Ca3ZnAl3Cd2 (P-62m)

Ca3ZnAl3Cd2 was built from Ca3ZnAl3Sn2 (P-62m) by replacing Sn by Cd.

Structure relaxed by r2SCAN in our DFT code. Relaxed separately: PBEsol (our DFT code) and the machine-learned potential SevenNet-0.

Computing times, on virtual CPUs of a shared AMD EPYC server
Method | k-points | One run
r2SCAN (our DFT code) | 5×5×7 | 36 s on 1 CPU
PBEsol (our DFT code) | 5×5×7 | 27 s on 1 CPU
r2SCAN+D3(BJ) (VASP) | 5×5×7 | not given
TM (VASP) | 5×5×7 | not given
HSEsol (our DFT code) | 5×5×7 | 44 s on 6 CPUs
HSE06 (our DFT code) | 5×5×7 | 47 s on 6 CPUs
SevenNet-0 | n/a | under 1 s on 1 CPU
One run is the wall time to compute the 9-atom cell from scratch, at fixed geometry with those k-points, plus any analysis of its bands, orbitals and charges, which differs between methods.

The resistivity is only the part that phonons cause in a perfect, ordered crystal, by the Boltzmann equation with harmonic phonons and no thermal expansion. In tests, half of 74 compounds measured 1.1 to 2 times r2SCAN's value, or 1.2 to 2.1 times PBEsol's, in part from their defects. A quarter measured more, carbides often several times as much, and a few about a third less than was computed. The mean over directions is the inverse of the mean conductivity, and is near a polycrystal's value. The density of states is a broadened average over interpolated bands, and can be 20% or more from the value at the Fermi level itself.

Formation energy (eV/atom): r2SCAN gives −0.306, PBEsol gives −0.287, SevenNet-0 gives −0.308
Volume per atom (Å³): r2SCAN gives 22.92, PBEsol gives 22.29, SevenNet-0 gives 23.17
Resistivity from phonons at 300 K (mean over directions), in μΩ cm: r2SCAN gives 20.5, PBEsol gives 19.2
Bulk modulus (GPa): PBEsol gives 51, SevenNet-0 gives 44
Density of states at E_F (states/eV per atom): r2SCAN gives 0.37, PBEsol gives 0.41
Shear modulus (GPa): PBEsol gives 35, SevenNet-0 gives 17
Debye temperature from elasticity (K): PBEsol gives 344, SevenNet-0 gives 243

It has no band gap in r2SCAN. It has none in HSEsol or HSE06 either.

At 0 K, r2SCAN finds no imaginary vibration in a supercell of 108 atoms.

The crystal is hexagonal, P-62m (No. 189), with a = 7.562 Å, c = 4.166 Å. Its sites are Al 3g (0, 0.7786, 1/2); Ca 3f (0, 0.4032, 0); Zn 1a (0, 0, 0); Cd 2d (1/3, 2/3, 1/2).